Relaxed structures: Si3N4

Biaxial strain was applied to Si3N4 in the (0001) plane. Positive strain is tensile. The atoms and the rest of the lattice relaxed, so that the only stress is the imposed one.

Si3N4 (P31c), -1% biaxial strain in the (0001) plane, relaxed in PBEsol (GPAW):
{"group": "P31c", "cell": {"a": 7.717, "c": 5.685}, "sites": [["N", "2a", 0, 0, 0.0101], ["N", "2b", "1/3", "2/3", 0.8621], ["N", "6c", 0.0013, 0.6831, 0.7637], ["N", "6c", 0.0453, 0.3893, 0.5319], ["Si", "6c", 0.0814, 0.5101, 0.8037], ["Si", "6c", 0.0846, 0.8308, 0.5113]]}

Si3N4 (P31c), -2% biaxial strain in the (0001) plane, relaxed in PBEsol (GPAW):
{"group": "P31c", "cell": {"a": 7.639, "c": 5.722}, "sites": [["N", "2a", 0, 0, 0.4899], ["N", "2b", "1/3", "2/3", 0.1368], ["N", "6c", 0.0011, 0.3185, 0.7371], ["N", "6c", 0.0454, 0.6561, 0.4675], ["Si", "6c", 0.0803, 0.572, 0.1966], ["Si", "6c", 0.0831, 0.2542, 0.4885]]}

Si3N4 (P31c), -3% biaxial strain in the (0001) plane, relaxed in PBEsol (GPAW):
{"group": "P31c", "cell": {"a": 7.561, "c": 5.761}, "sites": [["N", "2a", 0, 0, 0.0099], ["N", "2b", "1/3", "2/3", 0.8645], ["N", "6c", 0.0037, 0.6836, 0.262], ["N", "6c", 0.0457, 0.3896, 0.5331], ["Si", "6c", 0.0791, 0.5064, 0.8031], ["Si", "6c", 0.0816, 0.8268, 0.5117]]}

Si3N4 (P31c), -3% biaxial strain in the (0001) plane, other dimensions held, relaxed in PBEsol (GPAW):
{"group": "P31c", "cell": {"a": 7.561, "c": 5.65}, "sites": [["N", "2a", 0, 0, 0.0072], ["N", "2b", "1/3", "2/3", 0.8702], ["N", "6c", 0.005, 0.6829, 0.2596], ["N", "6c", 0.0457, 0.3887, 0.5341], ["Si", "6c", 0.0802, 0.5079, 0.8052], ["Si", "6c", 0.0825, 0.828, 0.5099]]}
